Relaxed structures from a DFT study of Mo on Ti's site in TiO2 (P42/mnm)

They can include metastable forms and reference structures, such as a clean host or a free molecule. Learned potentials proposed many of the starting structures, and made any amorphous part.

A periodic cell (MoO52Ti25, charge +2), relaxed in r2SCAN:
78
Lattice="9.1927 0 -2.9531 0 4.5963 -8.8593 4.5963 9.1927 0" pbc="T T T"
O 8.297 5.491 -10.405
Ti 6.82 6.954 -10.339
O 10.102 8.284 -10.336
O 8.306 10.081 -10.329
Ti 11.457 11.478 -10.309
O 10.095 12.89 -10.34
Ti 4.603 4.597 -8.865
O 1.377 5.972 -8.858
O 6.003 5.992 -8.864
O 10.588 5.988 -8.874
O 3.198 7.79 -8.863
O 7.803 7.785 -8.865
Ti 9.21 9.145 -8.851
Ti 4.591 9.224 -8.857
O 6 10.586 -8.86
O 10.598 10.586 -8.851
O 7.808 12.381 -8.862
O 12.401 12.394 -8.872
Ti 9.208 4.587 -8.783
O 5.501 3.696 -7.377
O 3.699 5.497 -7.391
O 8.299 5.487 -7.388
Ti 2.343 6.92 -7.358
Ti 6.889 6.898 -7.385
Ti 11.489 6.892 -7.374
O 5.496 8.296 -7.386
O 10.099 8.284 -7.378
O 3.696 10.093 -7.384
O 8.306 10.082 -7.383
O 12.9 10.09 -7.372
Ti 6.967 11.444 -7.389
Ti 11.492 11.505 -7.374
O 5.494 12.894 -7.448
O 3.19 3.201 -5.911
O 7.803 3.19 -5.894
Ti 4.591 4.613 -5.927
Ti 9.177 4.585 -5.872
O 5.994 5.996 -5.904
O 10.59 5.992 -5.905
O 3.202 7.796 -5.903
O 7.802 7.789 -5.908
Ti 4.611 9.21 -5.937
Ti 9.211 9.177 -5.89
O 5.99 10.597 -5.916
O 10.602 10.587 -5.901
O 8.294 0.889 -4.363
Ti 2.309 2.27 -4.443
Ti 6.821 2.355 -4.425
O 0.897 3.695 -4.435
O 5.484 3.706 -4.428
O 10.098 3.692 -4.427
O 3.692 5.504 -4.436
O 8.298 5.491 -4.424
Ti 6.914 6.89 -4.433
Ti 11.459 6.877 -4.437
O 5.498 8.297 -4.426
O 10.093 8.291 -4.421
O 8.291 10.091 -4.436
Mo 9.196 0.019 -2.951
O 5.983 1.407 -2.951
O 3.196 3.202 -2.962
O 7.791 3.202 -2.954
Ti 4.58 4.658 -2.961
O 12.413 7.811 -2.952
Ti 4.608 9.183 -3.024
O 1.394 1.391 -2.938
Ti 9.207 4.557 -2.949
O 5.99 6.003 -2.949
O 10.595 5.997 -2.948
O 3.205 7.798 -2.94
O 7.79 7.796 -2.948
Ti 9.188 9.189 -2.945
O 3.697 0.899 -1.47
Ti 2.346 2.324 -1.512
O 5.484 3.708 -1.485
O 3.69 5.502 -1.474
Ti 6.96 6.836 -1.474
O 5.492 8.295 -1.411

A periodic cell (MoO52Ti25, atomic moments summing to 1.9 μB), relaxed in r2SCAN:
78
Lattice="9.1927 0 -2.9531 0 4.5963 -8.8593 4.5963 9.1927 0" pbc="T T T"
O 8.278 5.509 -10.306
Ti 6.86 6.928 -10.337
O 10.099 8.288 -10.339
O 8.301 10.088 -10.335
Ti 11.458 11.472 -10.324
O 10.093 12.889 -10.335
Mo 0.002 4.597 -8.859
Ti 4.605 4.609 -8.855
Ti 9.219 4.589 -8.872
O 1.407 5.999 -8.858
O 5.991 5.996 -8.853
O 10.592 6 -8.859
O 3.203 7.798 -8.859
O 7.798 7.795 -8.859
Ti 9.199 9.166 -8.865
O 6.003 10.591 -8.864
O 10.594 10.586 -8.858
O 7.801 12.386 -8.861
O 12.384 12.396 -8.865
Ti 4.608 9.221 -8.83
O 5.494 3.7 -7.384
O 3.699 5.495 -7.381
O 8.296 5.498 -7.376
Ti 2.323 6.918 -7.376
Ti 6.908 6.884 -7.376
O 5.501 8.295 -7.388
O 10.1 8.29 -7.383
O 3.701 10.094 -7.382
O 8.299 10.076 -7.386
O 12.892 10.098 -7.397
Ti 6.934 11.495 -7.379
Ti 11.511 11.504 -7.389
O 0.943 3.65 -7.31
O 3.218 3.186 -5.892
O 7.783 3.213 -5.919
Ti 4.593 4.585 -5.905
Ti 9.173 4.59 -5.919
O 5.996 5.998 -5.906
O 10.588 5.997 -5.908
O 3.206 7.791 -5.904
O 7.798 7.791 -5.905
Ti 4.623 9.196 -5.892
Ti 9.202 9.202 -5.907
O 6.011 10.575 -5.892
O 10.575 10.602 -5.92
O 12.851 10.138 -4.502
Ti 2.284 2.282 -4.422
Ti 6.86 2.294 -4.434
O 0.902 3.69 -4.415
O 5.495 3.712 -4.425
O 10.093 3.694 -4.429
O 3.693 5.499 -4.428
O 8.293 5.493 -4.424
Ti 2.3 6.894 -4.43
Ti 6.887 6.903 -4.436
Ti 11.472 6.871 -4.436
O 5.498 8.29 -4.435
O 10.094 8.293 -4.43
O 8.299 10.088 -4.428
O 3.2 3.203 -2.953
Ti 9.185 4.568 -2.981
O 5.996 5.993 -2.952
O 10.589 5.991 -2.952
O 3.202 7.788 -2.952
O 7.802 7.792 -2.958
O 12.386 7.79 -2.954
Ti 9.188 9.178 -2.956
O 1.41 1.392 -2.947
O 5.993 1.403 -2.95
O 7.789 3.197 -2.948
Ti 4.594 4.623 -2.947
Ti 4.575 9.199 -2.941
O 3.7 0.9 -1.476
Ti 2.337 2.315 -1.487
O 5.492 3.7 -1.476
O 3.694 5.501 -1.473
Ti 6.933 6.86 -1.475
O 5.515 8.279 -1.505

A periodic cell (MoO52Ti25, charge -2, atomic moments summing to 1.9 μB), relaxed in r2SCAN:
78
Lattice="9.1927 0 -2.9531 0 4.5963 -8.8593 4.5963 9.1927 0" pbc="T T T"
O 8.252 5.532 -10.252
Ti 6.888 6.887 -10.345
O 10.094 8.285 -10.329
O 8.298 10.077 -10.335
Ti 11.475 11.469 -10.347
O 10.096 12.894 -10.328
Mo 0.001 4.595 -8.858
Ti 4.609 4.606 -8.854
Ti 9.186 4.588 -8.871
O 1.438 6.032 -8.859
O 10.595 5.994 -8.858
O 3.213 7.811 -8.853
O 7.788 7.805 -8.854
Ti 9.184 9.182 -8.869
O 5.986 10.606 -8.857
O 10.579 10.584 -8.853
O 7.792 12.399 -8.855
O 12.38 12.387 -8.866
O 5.976 6.011 -8.848
Ti 4.612 9.193 -8.847
O 5.494 3.702 -7.393
O 3.694 5.496 -7.374
O 8.295 5.503 -7.373
Ti 2.303 6.893 -7.381
Ti 6.911 6.895 -7.381
O 5.505 8.309 -7.387
O 10.098 8.29 -7.377
O 3.7 10.098 -7.378
O 8.295 10.079 -7.379
O 12.892 10.099 -7.396
Ti 6.903 11.486 -7.377
Ti 11.5 11.486 -7.393
O 0.944 3.661 -7.304
O 3.222 3.188 -5.896
O 7.782 3.21 -5.923
Ti 4.602 4.585 -5.899
Ti 9.189 4.596 -5.913
O 5.999 5.997 -5.911
O 10.586 5.985 -5.918
O 3.21 7.805 -5.895
O 7.795 7.792 -5.9
Ti 4.606 9.189 -5.898
Ti 9.195 9.204 -5.914
O 6.013 10.579 -5.889
O 10.572 10.601 -5.912
O 12.85 10.127 -4.507
Ti 2.292 2.299 -4.42
Ti 6.895 2.303 -4.436
O 0.901 3.688 -4.415
O 5.499 3.71 -4.431
O 10.096 3.693 -4.433
O 3.699 5.501 -4.434
O 8.29 5.48 -4.425
Ti 2.301 6.893 -4.434
Ti 6.885 6.895 -4.43
Ti 11.49 6.893 -4.435
O 5.499 8.285 -4.438
O 10.097 8.29 -4.437
O 8.3 10.086 -4.418
O 6.002 1.389 -2.957
O 3.215 3.206 -2.96
O 7.807 3.183 -2.952
Ti 9.179 4.597 -2.963
O 6.007 5.985 -2.956
O 10.579 5.976 -2.955
O 3.198 7.793 -2.951
O 7.817 7.777 -2.961
O 12.357 7.759 -2.958
Ti 9.185 9.182 -2.957
O 1.413 1.4 -2.944
Ti 4.608 4.604 -2.942
Ti 4.604 9.197 -2.941
O 5.54 8.258 -1.557
O 3.698 0.897 -1.484
Ti 2.319 2.317 -1.469
O 5.495 3.711 -1.476
O 3.696 5.5 -1.482
Ti 6.901 6.901 -1.466

A periodic cell (MoO52Ti25, charge -1, atomic moments summing to 2.8 μB), relaxed in r2SCAN:
78
Lattice="9.1927 0 -2.9531 0 4.5963 -8.8593 4.5963 9.1927 0" pbc="T T T"
O 8.252 5.534 -10.268
Ti 6.882 6.903 -10.333
O 10.094 8.292 -10.334
O 8.302 10.081 -10.338
Ti 11.466 11.468 -10.334
O 10.089 12.89 -10.334
Mo 0.002 4.596 -8.858
Ti 4.607 4.605 -8.856
Ti 9.198 4.599 -8.881
O 1.427 6.024 -8.859
O 10.596 5.997 -8.858
O 3.211 7.805 -8.855
Ti 9.194 9.178 -8.867
O 6.003 10.593 -8.858
O 10.586 10.585 -8.854
O 7.802 12.386 -8.86
O 12.388 12.391 -8.868
O 5.979 6.006 -8.842
O 7.788 7.806 -8.845
Ti 4.613 9.214 -8.835
O 5.496 3.7 -7.382
O 3.699 5.491 -7.378
O 8.291 5.499 -7.372
Ti 2.316 6.906 -7.383
Ti 6.907 6.891 -7.372
O 5.501 8.297 -7.382
O 10.097 8.286 -7.382
O 3.698 10.092 -7.38
O 8.297 10.085 -7.38
O 12.893 10.098 -7.394
Ti 6.923 11.497 -7.379
Ti 11.513 11.498 -7.394
O 0.943 3.66 -7.317
O 3.215 3.19 -5.887
O 7.786 3.207 -5.923
Ti 4.59 4.585 -5.897
Ti 9.187 4.589 -5.919
O 5.994 5.994 -5.906
O 10.589 5.989 -5.913
O 3.203 7.798 -5.899
O 7.8 7.794 -5.905
Ti 4.608 9.198 -5.893
Ti 9.204 9.204 -5.915
O 6.006 10.58 -5.889
O 10.58 10.599 -5.924
O 12.851 10.128 -4.494
Ti 2.281 2.29 -4.421
Ti 6.87 2.292 -4.43
O 0.9 3.691 -4.418
O 5.497 3.703 -4.432
O 10.096 3.697 -4.431
O 3.696 5.502 -4.43
O 8.293 5.49 -4.429
Ti 2.3 6.894 -4.428
Ti 6.887 6.897 -4.439
Ti 11.478 6.883 -4.432
O 5.503 8.29 -4.44
O 10.095 8.297 -4.433
O 8.298 10.088 -4.429
O 5.991 1.401 -2.951
O 3.206 3.202 -2.957
O 7.791 3.196 -2.953
Ti 9.181 4.575 -2.975
O 6.005 5.982 -2.966
O 10.584 5.985 -2.956
O 3.199 7.793 -2.954
O 7.814 7.783 -2.97
O 12.365 7.764 -2.952
Ti 9.186 9.182 -2.955
O 1.407 1.399 -2.944
Ti 4.599 4.61 -2.945
Ti 4.597 9.189 -2.931
O 3.704 0.899 -1.477
Ti 2.328 2.319 -1.474
O 5.491 3.708 -1.473
O 3.7 5.496 -1.477
Ti 6.91 6.886 -1.48
O 5.541 8.255 -1.543

A periodic cell (MoO52Ti25, charge +1, atomic moments summing to 1 μB), relaxed in r2SCAN:
78
Lattice="9.1927 0 -2.9531 0 4.5963 -8.8593 4.5963 9.1927 0" pbc="T T T"
O 8.276 5.506 -10.295
Ti 6.872 6.918 -10.333
O 10.097 8.281 -10.337
O 8.304 10.087 -10.329
Ti 11.465 11.467 -10.295
O 10.098 12.896 -10.333
Mo 0.015 4.614 -8.858
Ti 4.604 4.606 -8.858
O 1.354 5.947 -8.853
O 5.99 6 -8.851
O 10.593 5.996 -8.858
O 3.19 7.786 -8.857
O 7.792 7.797 -8.853
Ti 9.187 9.159 -8.852
O 6.001 10.592 -8.858
O 10.592 10.592 -8.856
O 7.797 12.388 -8.86
O 12.391 12.396 -8.854
Ti 9.208 4.606 -8.829
Ti 4.606 9.217 -8.85
O 5.495 3.702 -7.377
O 3.688 5.495 -7.384
O 8.292 5.499 -7.36
Ti 6.883 6.891 -7.376
Ti 11.487 6.889 -7.365
O 5.493 8.296 -7.384
O 10.097 8.29 -7.379
O 3.696 10.103 -7.384
O 8.301 10.084 -7.381
O 12.892 10.097 -7.393
Ti 6.942 11.486 -7.391
Ti 11.501 11.501 -7.376
O 0.91 3.681 -7.345
Ti 2.345 6.935 -7.348
O 3.2 3.194 -5.901
O 7.789 3.2 -5.898
Ti 4.59 4.598 -5.908
Ti 9.161 4.584 -5.899
O 5.992 5.997 -5.9
O 10.593 5.998 -5.891
O 3.198 7.794 -5.905
O 7.798 7.794 -5.904
Ti 4.62 9.215 -5.906
Ti 9.202 9.195 -5.895
O 6.002 10.588 -5.904
O 10.589 10.596 -5.904
O 12.874 10.102 -4.46
Ti 2.285 2.285 -4.439
Ti 6.852 2.306 -4.42
O 0.901 3.695 -4.407
O 5.489 3.706 -4.424
O 10.095 3.688 -4.416
O 3.692 5.502 -4.426
O 8.297 5.495 -4.418
Ti 6.91 6.905 -4.438
Ti 11.464 6.872 -4.436
O 5.498 8.293 -4.442
O 10.101 8.298 -4.42
O 8.295 10.09 -4.427
Ti 9.197 4.574 -2.957
O 5.999 5.993 -2.953
O 7.8 7.792 -2.953
Ti 4.597 9.186 -2.975
O 1.401 1.398 -2.945
O 5.99 1.405 -2.945
O 3.199 3.199 -2.95
O 7.791 3.198 -2.948
Ti 4.615 4.638 -2.95
O 10.601 6.006 -2.944
O 3.199 7.795 -2.947
O 12.43 7.837 -2.946
Ti 9.191 9.188 -2.945
O 3.689 0.898 -1.468
Ti 2.346 2.342 -1.519
O 5.485 3.704 -1.474
O 3.695 5.509 -1.468
Ti 6.934 6.865 -1.481
O 5.508 8.28 -1.505

A periodic cell (MoO128Ti63, charge +2), relaxed in r2SCAN:
192
Lattice="-9.1927 -9.1927 0 9.1927 -9.1927 0 0 -9.1927 11.8124" pbc="T T T"
Mo 0.004 -18.368 0
O -1.406 -15.185 0
Ti 0.001 -13.791 0
O -3.204 -12.396 0
O 1.4 -12.391 0
O -5.992 -10.598 -0.001
O -1.399 -10.592 0
O 3.2 -10.592 0
Ti 0 -9.192 0
Ti 4.593 -9.193 0
O -7.819 -7.82 0
O -3.198 -7.793 0
O 1.4 -7.793 -0.001
O 5.992 -7.785 0
O -5.998 -5.999 0
O -1.398 -5.994 -0.001
O 3.204 -5.988 0
Ti 4.591 -4.59 -0.001
O 1.406 -3.2 -0.001
O -0.893 -17.493 1.41
O -8.3 -10.085 1.412
Ti 2.337 -16.056 1.511
Ti -2.356 -16.032 1.48
O -3.703 -14.681 1.478
O 0.904 -14.696 1.472
O -5.491 -12.893 1.479
O -0.9 -12.892 1.478
O 3.701 -12.89 1.476
Ti -6.844 -11.537 1.477
Ti -2.295 -11.49 1.474
Ti 2.299 -11.492 1.474
Ti 6.873 -11.511 1.503
O -3.698 -10.094 1.477
O 0.902 -10.093 1.473
O 5.504 -10.093 1.472
O -5.501 -8.291 1.472
O -0.899 -8.292 1.473
O 3.7 -8.291 1.477
Ti -2.296 -6.893 1.475
Ti 2.296 -6.895 1.472
O -3.696 -5.492 1.475
O 0.902 -5.493 1.476
O -0.9 -3.69 1.472
O -3.187 -16.99 2.948
O 1.391 -16.996 2.936
O -1.394 -15.198 2.947
Ti 4.603 -13.783 2.943
O -7.798 -12.379 2.948
O -6.005 -10.586 2.948
O 7.807 -10.58 2.938
Ti 0.002 -9.193 2.927
Ti 0.009 -18.388 3.04
O 3.2 -15.189 2.959
Ti -4.598 -13.789 2.991
Ti 0.004 -13.788 2.952
O -3.203 -12.395 2.951
O 1.401 -12.393 2.952
O 6 -12.386 2.957
O -1.398 -10.592 2.951
O 3.201 -10.593 2.953
Ti -4.592 -9.191 2.953
Ti 4.594 -9.195 2.953
O -3.199 -7.792 2.952
O 1.4 -7.793 2.95
O -1.398 -5.993 2.953
O 3.203 -5.99 2.95
Ti 0 -4.596 2.951
O 0.898 -19.281 4.43
O -0.894 -17.489 4.428
O 3.693 -17.486 4.429
Ti -2.302 -16.082 4.432
O -3.697 -14.689 4.433
O 0.902 -14.694 4.429
O 5.498 -14.686 4.424
O -5.496 -12.889 4.434
O -0.902 -12.893 4.427
O 3.701 -12.89 4.425
O 8.294 -12.884 4.429
Ti -6.886 -11.499 4.433
Ti -2.301 -11.496 4.418
Ti 2.302 -11.493 4.427
O -3.699 -10.095 4.427
O 0.9 -10.091 4.423
O 5.503 -10.092 4.429
O -0.898 -8.294 4.422
O 3.701 -8.29 4.427
Ti -2.299 -6.892 4.426
Ti 2.301 -6.89 4.415
O 0.904 -5.492 4.427
Ti 2.29 -16.098 4.454
Ti 6.908 -11.481 4.451
O 1.398 -21.579 5.905
O -1.393 -19.78 5.912
O 3.196 -19.783 5.906
O -3.194 -16.988 5.905
O 1.396 -16.99 5.912
O -5.996 -15.189 5.909
O -1.397 -15.191 5.905
O 3.199 -15.188 5.902
Ti -4.596 -13.791 5.932
Ti 0.001 -13.789 5.906
Ti 4.601 -13.789 5.879
O -3.197 -12.39 5.91
O 1.399 -12.387 5.906
O 5.998 -12.389 5.902
O -1.394 -10.587 5.9
O 3.196 -10.591 5.906
Ti -4.595 -9.193 5.906
Ti -0.001 -9.193 5.853
Ti 4.597 -9.192 5.905
O -3.193 -7.795 5.906
O 1.395 -7.797 5.899
O -1.396 -5.999 5.907
Ti 0.001 -4.596 5.905
Ti -0.003 -18.383 5.959
O -0.902 -22.085 7.385
Ti -2.3 -20.687 7.395
Ti 2.301 -20.684 7.385
O -3.699 -19.288 7.385
O 0.899 -19.284 7.389
O -5.501 -17.485 7.382
O -0.899 -17.486 7.389
O 3.701 -17.482 7.384
Ti -6.908 -16.098 7.358
Ti -2.301 -16.084 7.385
Ti 2.303 -16.082 7.396
Ti 6.892 -16.083 7.38
O -8.293 -14.694 7.382
O -3.697 -14.687 7.387
O 0.904 -14.685 7.384
O 5.499 -14.689 7.378
O -5.494 -12.89 7.386
O -0.9 -12.884 7.382
O 3.699 -12.889 7.378
Ti -2.289 -11.481 7.362
Ti 2.308 -11.499 7.379
O -3.69 -10.092 7.383
O 0.899 -10.089 7.382
O -0.894 -8.298 7.384
Ti 4.599 -13.788 8.82
Ti 0.006 -9.198 8.772
Ti 0.002 -22.98 8.86
O -3.201 -21.587 8.861
O 1.4 -21.585 8.859
O -1.398 -19.785 8.861
O 3.201 -19.785 8.86
Ti -4.593 -18.383 8.858
Ti 0.001 -18.386 8.885
Ti 4.594 -18.387 8.859
O -7.803 -16.996 8.875
O -3.2 -16.984 8.859
O 1.4 -16.986 8.861
O 6.005 -16.99 8.864
O -5.996 -15.188 8.851
O -1.399 -15.186 8.859
O 3.205 -15.182 8.861
O 7.799 -15.198 8.865
Ti -4.591 -13.782 8.867
Ti -0.002 -13.79 8.859
O -3.195 -12.386 8.855
O 1.395 -12.38 8.863
O -1.387 -10.58 8.873
O 3.188 -10.586 8.863
O 0.903 -23.888 10.34
O -0.901 -22.084 10.335
O 3.7 -22.084 10.336
Ti -2.295 -20.682 10.34
Ti 2.299 -20.685 10.338
O -3.698 -19.286 10.334
O 0.901 -19.286 10.339
O 5.503 -19.285 10.339
O -5.502 -17.483 10.34
O -0.9 -17.485 10.338
O 3.7 -17.483 10.335
Ti -6.858 -16.052 10.298
Ti -2.298 -16.086 10.337
Ti 2.296 -16.087 10.338
Ti 6.838 -16.032 10.335
O -3.698 -14.686 10.334
O 0.902 -14.686 10.333
O 5.49 -14.681 10.335
O -0.901 -12.882 10.338
O 3.702 -12.893 10.332
Ti -2.322 -11.51 10.311
Ti 2.347 -11.539 10.332
O 8.3 -17.494 10.4
O 0.892 -10.085 10.399
Ti -4.592 -18.384 11.811
Ti -4.592 -13.786 11.811
Ti 0 -13.787 11.811
O -3.191 -12.384 11.811
O -1.373 -10.566 11.811

A periodic cell (MoO128Ti63, atomic moments summing to 1.9 μB), relaxed in r2SCAN:
192
Lattice="-9.1927 -9.1927 0 9.1927 -9.1927 0 0 -9.1927 11.8124" pbc="T T T"
O 1.397 -16.987 0.001
O -1.395 -15.191 0.002
O -3.198 -12.392 0
O 1.398 -12.393 0
O -5.999 -10.587 0
O -1.398 -10.592 0.001
O 3.199 -10.591 -0.001
Ti -4.594 -9.191 0.001
Ti 0 -9.193 0
O -3.199 -7.794 0
O 1.398 -7.794 -0.001
O 5.999 -7.798 0
O -5.995 -5.995 0.001
O -1.398 -5.993 -0.001
O 3.198 -5.993 0
Ti -4.596 -4.596 0
Ti 0.002 -4.593 0.001
Ti 4.596 -4.596 0
O -3.198 -3.198 -0.001
Mo 0 0 0
O -0.909 -17.476 1.497
Ti -2.317 -16.064 1.473
Ti 2.312 -16.072 1.487
O -3.696 -14.689 1.478
O 0.901 -14.693 1.476
O -5.49 -12.897 1.48
O -0.9 -12.891 1.476
O 3.697 -12.889 1.477
Ti -6.879 -11.496 1.485
Ti -2.297 -11.492 1.476
Ti 2.297 -11.491 1.474
Ti 6.88 -11.503 1.491
O -8.259 -10.128 1.548
O -3.697 -10.094 1.474
O 0.901 -10.093 1.474
O 5.5 -10.094 1.474
O -5.5 -8.295 1.477
O -0.901 -8.292 1.474
O 3.698 -8.293 1.475
Ti -2.295 -6.892 1.476
Ti 2.298 -6.895 1.475
O -3.695 -5.495 1.476
O 0.902 -5.496 1.474
O -0.897 -3.693 1.477
O -3.2 -7.794 2.949
Ti 0.018 -18.398 2.963
O -3.195 -16.989 2.954
O 1.394 -16.981 2.952
O -1.396 -15.19 2.954
O 3.202 -15.191 2.957
Ti -4.597 -13.789 2.963
Ti 0 -13.789 2.953
Ti 4.597 -13.79 2.953
O -7.781 -12.407 2.971
O -3.198 -12.393 2.951
O 1.399 -12.392 2.95
O 6 -12.394 2.956
O -5.98 -10.605 2.968
O -1.399 -10.593 2.951
O 3.2 -10.591 2.95
O 7.787 -10.589 2.952
Ti -4.596 -9.195 2.953
Ti -0.001 -9.191 2.95
Ti 4.598 -9.191 2.953
O 1.399 -7.794 2.951
O -1.398 -5.993 2.951
O 3.2 -5.995 2.951
Ti 0.006 -4.593 2.953
O -0.898 -17.489 4.448
O 3.692 -17.49 4.429
Ti -2.292 -16.095 4.431
Ti 2.295 -16.092 4.437
O -3.693 -14.692 4.432
O 0.9 -14.691 4.429
O 5.494 -14.686 4.428
O -5.492 -12.896 4.437
O -0.9 -12.89 4.429
O 3.696 -12.888 4.424
O 8.297 -12.884 4.429
Ti -6.891 -11.497 4.44
Ti -2.301 -11.493 4.426
Ti 2.298 -11.49 4.427
Ti 6.902 -11.484 4.437
O -3.692 -10.09 4.43
O 0.902 -10.094 4.42
O 5.498 -10.092 4.43
O -0.902 -8.291 4.422
O 3.697 -8.293 4.428
Ti -2.3 -6.894 4.425
Ti 2.3 -6.892 4.426
O 0.898 -5.5 4.432
O 0.902 -19.29 4.45
O -1.399 -19.782 5.912
Ti -0.001 -18.383 5.916
O -3.198 -16.988 5.909
O 1.398 -16.986 5.91
O 5.989 -16.984 5.899
O -5.994 -15.19 5.906
O -1.398 -15.188 5.909
O 3.196 -15.187 5.906
O 7.791 -15.182 5.899
Ti -4.592 -13.796 5.91
Ti 0 -13.789 5.906
Ti 4.592 -13.783 5.902
O -7.791 -12.396 5.913
O -3.196 -12.391 5.906
O 1.398 -12.39 5.903
O 5.994 -12.388 5.906
O -5.989 -10.594 5.913
O -1.398 -10.592 5.902
O 3.198 -10.59 5.903
Ti -4.596 -9.193 5.906
Ti 0.002 -9.195 5.896
Ti 4.596 -9.193 5.906
O 1.399 -7.796 5.9
Ti 0 -4.596 5.906
O -0.898 -22.078 7.38
Ti -2.3 -20.686 7.386
Ti 2.3 -20.684 7.388
O -3.697 -19.285 7.384
O 0.903 -19.287 7.391
O -5.498 -17.486 7.382
O -0.902 -17.484 7.392
O 3.692 -17.488 7.382
Ti -6.902 -16.094 7.376
Ti -2.298 -16.088 7.385
Ti 2.301 -16.085 7.386
Ti 6.891 -16.082 7.372
O -8.297 -14.694 7.383
O -3.695 -14.69 7.388
O 0.9 -14.688 7.383
O 5.492 -14.683 7.375
O -5.494 -12.892 7.384
O -0.9 -12.887 7.383
O 3.694 -12.886 7.38
Ti -2.295 -11.486 7.375
Ti 2.292 -11.483 7.381
O -3.692 -10.089 7.383
O 0.898 -10.089 7.364
O -0.902 -8.288 7.362
O 5.98 -16.973 8.845
O 7.781 -15.171 8.842
Ti 4.598 -13.789 8.849
Ti -0.018 -9.18 8.849
Ti -0.005 -22.985 8.859
O -3.2 -21.583 8.861
O 1.398 -21.585 8.861
O -1.399 -19.785 8.861
O 3.2 -19.784 8.863
Ti -4.598 -18.387 8.859
Ti 0.001 -18.387 8.862
Ti 4.597 -18.383 8.859
O -7.787 -16.989 8.86
O -3.2 -16.987 8.862
O 1.399 -16.985 8.861
O -6 -15.184 8.856
O -1.398 -15.186 8.862
O 3.198 -15.185 8.861
Ti -4.597 -13.788 8.86
Ti 0 -13.789 8.859
O -3.202 -12.387 8.855
O 1.396 -12.388 8.858
O -1.394 -10.598 8.861
O 3.195 -10.589 8.859
O 0.897 -23.885 10.335
O -0.901 -22.082 10.338
O 3.696 -22.083 10.336
Ti -2.298 -20.683 10.337
Ti 2.295 -20.686 10.336
O -3.698 -19.285 10.337
O 0.901 -19.286 10.338
O 5.5 -19.283 10.335
O -5.5 -17.484 10.338
O -0.901 -17.485 10.338
O 3.697 -17.484 10.338
O 8.259 -17.45 10.264
Ti -6.879 -16.076 10.322
Ti -2.297 -16.087 10.338
Ti 2.297 -16.086 10.336
Ti 6.88 -16.081 10.326
O -3.697 -14.689 10.335
O 0.901 -14.687 10.336
O 5.49 -14.681 10.332
O -0.901 -12.885 10.336
O 3.696 -12.889 10.334
Ti -2.312 -11.506 10.325
Ti 2.317 -11.514 10.338
O 0.909 -10.102 10.315
Ti -0.002 -22.985 11.811
Ti 4.595 -18.387 11.811
O 1.395 -12.388 11.81
O -1.397 -10.591 11.811
